Relaxed structures: Na3BiO4

In Na3BiO4, one Bi atom in 4 was replaced by Ge, Zr or Sn. All runs used one cell of 32 atoms, in which the atoms and the lattice relaxed.

Ge substituting for Bi in Na3BiO4 (P2/c), 1 in 4, spin-polarized, relaxed in r2SCAN (VASP):
32
Lattice="3.8881 0 5.231 0 6.6515 0 -7.6887 0 5.2226" pbc="T T T"
Bi -0.473 0.887 1.372
Na -0.461 4.135 1.391
O 0.483 2.323 2.5
O -2.179 0.609 2.703
O 0.157 6.01 2.736
O -2.192 4.501 2.981
Na -4.329 0.842 3.895
Na 1.478 0.842 3.945
Na -1.425 2.525 3.92
Na 1.404 4.066 3.879
Ge -1.425 5.931 3.92
Na -4.255 4.066 3.961
O -0.659 4.501 4.86
O -0.672 0.609 5.137
O -6.256 4.322 5.089
O -3.007 6.01 5.104
O -6.472 0.653 5.232
O -3.333 2.323 5.34
O 2.651 5.939 5.259
O 2.459 2.302 5.439
Na -2.39 4.135 6.449
Bi -2.377 0.887 6.468
Na 0.519 2.363 6.536
Na -5.27 2.633 6.531
Na -5.27 5.788 6.531
Na 0.519 5.767 6.536
O -1.422 2.302 7.632
O -4.067 0.653 7.83
O -1.614 5.939 7.812
O -4.283 4.322 7.973
Na -3.326 2.523 9.147
Bi -3.326 5.71 9.147

Ge substituting for Bi in Na3BiO4 (P2/c), 1 in 4, spin-polarized, relaxed in PBEsol (VASP):
32
Lattice="3.9227 0 5.2587 0 6.6868 0 -7.74 0 5.2374" pbc="T T T"
Bi -0.48 0.881 1.376
Na -0.465 4.151 1.386
O 0.484 2.327 2.5
O -2.188 0.604 2.715
O 0.156 6.04 2.747
O -2.214 4.539 2.988
Na -4.347 0.847 3.914
Na -1.431 2.547 3.936
Na 1.416 4.107 3.891
Ge -1.431 5.955 3.936
Na 1.484 0.847 3.958
Na -4.279 4.107 3.982
O -0.649 4.539 4.884
O -6.295 4.355 5.094
O -3.019 6.04 5.126
O -0.675 0.604 5.157
O -6.523 0.655 5.252
O 2.682 5.973 5.28
O -3.347 2.327 5.372
O 2.478 2.299 5.475
Bi -2.383 0.881 6.496
Na -2.398 4.151 6.486
Na 0.53 2.388 6.565
Na -5.301 2.631 6.555
Na -5.301 5.822 6.555
Na 0.53 5.8 6.565
O -1.418 2.299 7.655
O -4.08 0.655 7.857
O -1.622 5.973 7.851
O -4.308 4.355 8.015
Na -3.34 2.538 9.184
Bi -3.34 5.75 9.184

Zr substituting for Bi in Na3BiO4 (P2/c), 1 in 4, spin-polarized, relaxed in r2SCAN (VASP):
32
Lattice="3.8884 0 5.3134 0 6.6897 0 -7.7258 0 5.3319" pbc="T T T"
Bi -0.478 0.922 1.328
Na -0.45 4.156 1.349
O 0.463 2.338 2.502
O -2.205 0.677 2.62
O 0.233 6.063 2.667
O -2.33 4.358 2.942
Na -4.369 0.87 4.016
Na 1.491 0.87 3.968
Na -1.439 2.49 3.992
Na -4.342 4.014 4.029
Na 1.464 4.014 3.955
Zr -1.439 5.889 3.992
O -0.548 4.358 5.042
O -6.298 4.366 5.18
O -6.504 0.675 5.312
O 2.652 5.994 5.322
O -3.111 6.063 5.317
O -0.673 0.677 5.364
O -3.341 2.338 5.482
O 2.478 2.337 5.464
Na 0.505 2.472 6.649
Na -2.428 4.156 6.635
Na 0.505 5.823 6.649
Bi -2.401 0.922 6.656
Na -5.302 2.671 6.658
Na -5.302 5.837 6.658
O -1.467 2.337 7.834
O -4.1 0.675 8.004
O -1.642 5.994 7.976
O -4.306 4.366 8.136
Na -3.358 2.554 9.315
Bi -3.358 5.761 9.315

Zr substituting for Bi in Na3BiO4 (P2/c), 1 in 4, spin-polarized, relaxed in PBEsol (VASP):
32
Lattice="3.9201 0 5.323 0 6.7051 0 -7.7879 0 5.3409" pbc="T T T"
Na -0.475 4.16 1.344
Bi -0.497 0.892 1.352
O 0.467 2.338 2.497
O -2.199 0.678 2.634
O 0.229 6.053 2.683
O -2.397 4.399 2.897
Na -4.355 0.863 3.99
Na 1.454 0.863 4.008
Na -1.45 2.524 3.999
Na -4.381 4.07 4.012
Na 1.481 4.07 3.986
Zr -1.45 5.788 3.999
O -0.504 4.399 5.101
O -6.356 4.384 5.177
O -6.569 0.68 5.34
O 2.683 6.012 5.314
O -3.13 6.053 5.315
O -0.702 0.678 5.364
O -3.368 2.338 5.501
O 2.51 2.33 5.485
Bi -2.404 0.892 6.646
Na -5.344 2.642 6.669
Na 0.51 2.572 6.661
Na -2.426 4.16 6.654
Na 0.51 5.833 6.661
Na -5.344 5.853 6.669
O -1.491 2.33 7.836
O -4.12 0.68 7.999
O -1.664 6.012 8.007
O -4.333 4.384 8.162
Na -3.384 2.554 9.331
Bi -3.384 5.801 9.331

Sn substituting for Bi in Na3BiO4 (P2/c), 1 in 4, spin-polarized, relaxed in r2SCAN (VASP):
32
Lattice="3.8812 0 5.2892 0 6.6932 0 -7.7056 0 5.3032" pbc="T T T"
Bi -0.476 0.914 1.334
Na -0.452 4.152 1.361
O 0.471 2.331 2.496
O -2.208 0.683 2.642
O 0.226 6.052 2.668
O -2.282 4.381 2.926
Na 1.44 4.035 3.937
Na -4.342 0.866 3.982
Na 1.474 0.866 3.962
Na -1.434 2.508 3.972
Na -4.308 4.035 4.007
Sn -1.434 5.941 3.972
O -0.586 4.381 5.019
O -6.277 4.363 5.155
O -6.487 0.668 5.29
O -0.66 0.683 5.302
O 2.643 5.994 5.301
O -3.095 6.052 5.276
O -3.339 2.331 5.448
O 2.464 2.329 5.452
Bi -2.392 0.914 6.611
Na 0.506 2.474 6.617
Na -5.287 2.668 6.624
Na -2.416 4.152 6.584
Na -5.287 5.836 6.624
Na 0.506 5.822 6.617
O -1.451 2.329 7.782
O -1.63 5.994 7.932
O -4.087 0.668 7.958
O -4.297 4.363 8.093
Na -3.346 2.55 9.268
Bi -3.346 5.758 9.268

Sn substituting for Bi in Na3BiO4 (P2/c), 1 in 4, spin-polarized, relaxed in PBEsol (VASP):
32
Lattice="3.9166 0 5.3115 0 6.7129 0 -7.7692 0 5.3207" pbc="T T T"
Bi -0.486 0.894 1.347
Na -0.473 4.161 1.358
O 0.471 2.331 2.497
O -2.21 0.672 2.658
O 0.232 6.058 2.68
O -2.336 4.411 2.897
Na -4.367 0.864 3.988
Na 1.478 0.864 3.986
Na -1.445 2.54 3.987
Na -4.34 4.083 4.019
Na 1.45 4.083 3.955
Sn -1.445 5.911 3.987
O -0.554 4.411 5.077
O -6.329 4.383 5.16
O -6.55 0.67 5.318
O -0.679 0.672 5.316
O 2.677 6.014 5.313
O -3.121 6.058 5.295
O -3.36 2.331 5.477
O 2.49 2.319 5.487
Bi -2.404 0.894 6.627
Na 0.514 2.55 6.643
Na -5.329 2.654 6.647
Na -2.416 4.161 6.616
Na 0.514 5.837 6.643
Na -5.329 5.85 6.647
O -1.463 2.319 7.798
O -4.109 0.67 7.977
O -1.65 6.014 7.972
O -4.33 4.383 8.135
Na -3.371 2.557 9.303
Bi -3.371 5.787 9.303
